Zr2VB4 (Immm)

Zr2VB4 was built from Ta2VB4 (Immm) by replacing Ta by Zr.

We optimised the atoms and lattice with plane-wave r2SCAN in our DFT code, keeping the symmetry. For comparison we relaxed it with the hybrid HSEsol (our DFT code), PBEsol (our DFT code) and the machine-learned potential PET-OMAD-S.

Computing times, on virtual CPUs of a shared AMD EPYC server
Method | k-points | One run
r2SCAN (our DFT code) | 13×13×13 | 1.9 min on 1 CPU
PBEsol (our DFT code) | 13×13×13 | 63 s on 1 CPU
SCAN (VASP) | 13×13×13 | not given
HSEsol (our DFT code) | 11×11×11 | 40 s on 8 CPUs
PET-OMAD-S | n/a | under 1 s on 1 CPU
One run is the wall time to compute the 7-atom cell from scratch, at fixed geometry with those k-points, plus any analysis of its bands, orbitals and charges, which differs between methods.

HSEsol tends to make a metal's bands too wide and its moments too large, so a GGA is often nearer to measurement. HSEsol is HSE06's screened hybrid on PBEsol in place of PBE. The density of states is a broadened average over interpolated bands, and can be 20% or more from the value at the Fermi level itself.

The crystal is orthorhombic (Immm). Its primitive cell in POSCAR format:
Zr2VB4
1.0
-3.1222 0 0
0 3.3528 0
1.5611 -1.6764 -7.3796
B V Zr
4 1 2
Direct
0.6154 0.6154 0.2307
0.3846 0.3846 0.7693
0.0585 0.5585 0.1169
0.9415 0.4415 0.8831
0.5 0 0
0.8212 0.8212 0.6424
0.1788 0.1788 0.3576

Property | r2SCAN | HSEsol | PBEsol | PET-OMAD-S
Formation energy (eV/atom) | −0.716 | n/a | −0.730 | −0.758
Volume per atom (Å³) | 11.04 | 10.71 | 10.79 | 10.78
Bulk modulus (GPa) | n/a | n/a | 206 | 196
Density of states at E_F (states/eV per atom) | 0.41 | 0.35 | 0.42 | n/a
Shear modulus (GPa) | n/a | n/a | 151 | 140
Debye temperature from elasticity (K) | n/a | n/a | 742 | 715
Highest phonon at Γ (cm⁻¹) | 877 | n/a | 888 | 898

It has no band gap in r2SCAN, and the states at the Fermi level are mainly Zr d and V d. It has none in HSEsol either.

At 0 K, r2SCAN finds no imaginary vibration at the zone centre.